Relaxed structures: Sc3Pd2

Films of Sc3Pd2 were cut with (110) or (101) faces. Each has the bulk's composition, and bare surfaces. The in-plane lattice was held at the bulk's, and all atoms relaxed.

The (101) surface of Sc3Pd2 (P4/mmm), 12.8 Å film, relaxed in r2SCAN:
40
Lattice="18.1845 0 0 0 3.291 0 0 0 25.2287" pbc="T T F"
Pd 1.391 1.646 6.646
Sc 10.965 0 6.698
Sc 14.33 0 7.265
Pd 4.897 1.646 7.331
Sc 8.288 1.646 7.664
Sc 17.744 0 7.795
Sc 2.777 0 8.272
Pd 12.421 1.646 8.301
Pd 15.731 1.646 8.939
Sc 5.83 0 9.151
Sc 10.416 0 9.701
Pd 0.827 1.646 9.696
Sc 13.736 0 10.348
Pd 3.842 1.646 10.342
Sc 17.02 0 10.976
Sc 7.902 1.646 11.028
Pd 11.808 1.646 11.574
Sc 2.006 0 11.656
Pd 15.088 1.646 12.206
Sc 5.175 0 12.269
Sc 9.977 0 12.959
Pd 0.065 1.646 13.023
Sc 13.147 0 13.573
Pd 3.344 1.646 13.655
Sc 7.25 1.646 14.201
Sc 16.316 0 14.252
Sc 1.416 0 14.881
Pd 11.31 1.646 14.887
Sc 4.737 0 15.527
Pd 14.325 1.646 15.533
Sc 9.323 0 16.077
Pd 17.606 1.646 16.29
Pd 2.732 1.646 16.928
Sc 12.375 0 16.957
Sc 15.593 0 17.434
Sc 6.864 1.646 17.565
Pd 10.255 1.646 17.898
Sc 0.822 0 17.963
Sc 4.188 0 18.531
Pd 13.761 1.646 18.583

The (101) surface of Sc3Pd2 (P4/mmm), 12.8 Å film, relaxed in PBEsol:
40
Lattice="17.8718 0 0 0 3.2634 0 0 0 25.2287" pbc="T T F"
Sc 10.768 0 6.729
Pd 1.389 1.632 6.713
Sc 14.068 0 7.311
Pd 4.881 1.632 7.371
Sc 8.116 1.632 7.665
Sc 17.45 0 7.855
Sc 2.775 0 8.315
Pd 12.166 1.632 8.368
Pd 15.436 1.632 9
Sc 5.794 0 9.189
Sc 10.111 0 9.682
Pd 0.858 1.632 9.742
Sc 13.458 0 10.361
Pd 3.838 1.632 10.37
Sc 16.742 0 10.998
Sc 7.748 1.632 11.049
Pd 11.536 1.632 11.548
Sc 2.02 0 11.689
Pd 14.81 1.632 12.211
Sc 5.159 0 12.289
Sc 9.733 0 12.94
Pd 0.082 1.632 13.018
Sc 12.872 0 13.54
Pd 3.356 1.632 13.68
Sc 16.022 0 14.231
Sc 7.144 1.632 14.18
Sc 1.433 0 14.868
Pd 11.054 1.632 14.859
Sc 4.781 0 15.547
Pd 14.034 1.632 15.487
Sc 9.098 0 16.04
Pd 17.328 1.632 16.229
Sc 12.117 0 16.914
Pd 2.726 1.632 16.861
Sc 15.314 0 17.373
Sc 6.775 1.632 17.564
Sc 0.824 0 17.918
Pd 10.011 1.632 17.858
Sc 4.124 0 18.499
Pd 13.503 1.632 18.515
